InGaSeTe (P4/mmm)

The starting structure is that of InTe (Fm-3m), with 1/2 of the In replaced by Ga and 1/2 of the Te replaced by Se in one ordered arrangement.

How was it computed?
VASP relaxed the cell in PBE, with PBE PAW potentials (Ga_d, Se, In_d, Te), a 520 eV cutoff, Gaussian smearing of 0.1 eV. A copy was also relaxed with the machine-learned potential PET-OMAD-S and r2SCAN (our DFT code).

Computing times, on virtual CPUs of a shared Intel Xeon (Granite Rapids) server
Method | k-points | One run
PBE (VASP) | 8×8×6 | not given
r2SCAN (our DFT code) | 8×8×6 | 48 s on 1 CPU
PET-OMAD-S | n/a | under 1 s on 1 CPU
One run is the wall time to compute the 4-atom cell from scratch, at fixed geometry with those k-points, plus any analysis of its bands, orbitals and charges, which differs between methods.

A machine-learned potential finds that this structure, once disturbed, distorts and gains at least 41 meV per atom. The density of states is a broadened average over interpolated bands, and can be 20% or more from the value at the Fermi level itself. The Fermi velocity is from interpolated bands, which at times puts it 10 to 20% too low.

Where are the atoms?
data_InGaSeTe
_symmetry_space_group_name_H-M 'P4/mmm'
_symmetry_Int_Tables_number 123
_cell_length_a 4.282
_cell_length_b 4.282
_cell_length_c 5.797
_cell_angle_alpha 90
_cell_angle_beta 90
_cell_angle_gamma 90
loop_
_atom_site_label
_atom_site_fract_x
_atom_site_fract_y
_atom_site_fract_z
Ga1 0.5 0.5 0.5
Se1 0 0 0.5
In1 0 0 0
Te1 0.5 0.5 0

What does the calculation predict?
Property | PBE | PET-OMAD-S | r2SCAN
Formation energy (eV/atom) | −0.283 | −0.281 | −0.337
Volume per atom (Å³) | 26.58 | 24.98 | 25.81
Bulk modulus (GPa) | n/a | 52 | n/a
Density of states at E_F (states/eV per atom) | 0.36 | n/a | 0.31
Highest phonon at Γ (cm⁻¹) | 155 | 170 | n/a
Mean Fermi velocity (10⁵ m/s) | 8.6 | n/a | 9.5

It has no band gap in PBE.

What is known of its stability?
At 0 K, PBE finds it unstable, with imaginary vibration at the zone centre (down to 80i cm⁻¹).